Trigonal Ba4CrW2O12 from first principles

The starting structure is that of Ba4CoRe2O12 (R-3m), with Co replaced by Cr, and Re replaced by W.

Method
VASP relaxed the atoms and the lattice in PBE+U, with PBE PAW potentials (O, Cr_pv, Ba_sv_GW, W_sv), a 520 eV cutoff, Gaussian smearing of 0.05 eV, U = 3.7 eV on Cr d, U = 6.2 eV on W d and 5×5×5 k-points along the computed cell's own vectors. r2SCAN was run once at that geometry, with no U, from the same starting spins. Its potential for Cr has the 3p shell in the core. The spins are collinear and spin–orbit coupling is left out, so no moment has an orbital part. An atom's moment is the part within a sphere round it, so the atoms' moments needn't add up to the cell's. In a test, such moments on V to Ni lay typically 0.2 to 0.4 μB from measured ordered moments.

Computing times, on virtual CPUs of a shared Intel Xeon server
Method | k-points | Work | Runs | Total CPU time
PBE+U (VASP) | 5×5×5 | 1 cell of 19 atoms, relaxed | 4 | 1.7 h
r2SCAN (VASP) | 5×5×5 | 1 cell of 19 atoms, fixed geometry | 1 | 66 min
A total includes any relaxation, mostly from another method's geometry, and further runs for band edges, spin states, other properties or references, whose cells and meshes can differ.

A machine-learned potential finds that the relaxed structure, once disturbed, distorts and gains about 7 meV per atom or more. The PBE+U formation energy is against the pure elements, each relaxed by the same method but with no U on Cr or W. It includes the fitted corrections of Wang et al. (2021) that the Materials Project uses: −0.687 eV for each O, −1.999 eV for each Cr and −4.438 eV for each W. In a test on known compounds, such values lay typically 0.05 eV per atom from measured enthalpies, and over 0.18 in one case of ten. It doesn't show whether the crystal is stable against other compounds.

Structure
The crystal is trigonal (R-3m). Its 19-atom cell in fractional coordinates:
a, b, c = 5.74, 5.74, 9.965 Å; α, β, γ = 106.74°, 90°, 120°
O 0.7943 0.5887 0.8802
O 0.7943 0.0858 0.8802
O 0.2915 0.0858 0.8802
O 0.2057 0.4113 0.1198
O 0.2057 0.9142 0.1198
O 0.7085 0.9142 0.1198
O 0.6128 0.2256 0.3572
O 0.6128 0.7444 0.3572
O 0.1316 0.7444 0.3572
O 0.3872 0.7744 0.6428
O 0.3872 0.2556 0.6428
O 0.8684 0.2556 0.6428
Cr 0 0 0
Ba 0.2907 0.5813 0.872
Ba 0.7093 0.4187 0.128
Ba 0.1337 0.2673 0.401
Ba 0.8663 0.7327 0.599
W 0.4182 0.8365 0.2547
W 0.5818 0.1635 0.7453

Spin moments in μB, in the same order of atoms:
PBE+U: −0.03 −0.03 −0.03 −0.03 −0.03 −0.03 −0.01 −0.01 −0.01 −0.01 −0.01 −0.01 2.16 0.00 0.00 0.00 0.00 0.01 0.01
r2SCAN: −0.04 −0.04 −0.04 −0.04 −0.04 −0.04 0.00 0.00 0.00 0.00 0.00 0.00 2.19 0.00 0.00 0.00 0.00 0.01 0.01

Results
Property | Method and value
Net spin moment of the 19-atom cell | PBE+U gives 2.00 μB, r2SCAN gives 1.99 μB
Formation energy | PBE+U gives −2.763 eV/atom
Volume | PBE+U gives 14.11 Å³ per atom

In PBE+U the state given has parallel spins, and a gap at the computed k-points. Its spins started with sizes of 4 μB on Cr and 0.6 μB on W. The crystal was relaxed from a start with parallel spins. No other order was tried, so the true one is left open. The relaxation kept the symmetry of the atoms and their starting spins. Any distortions of under 0.02 Å were then averaged out.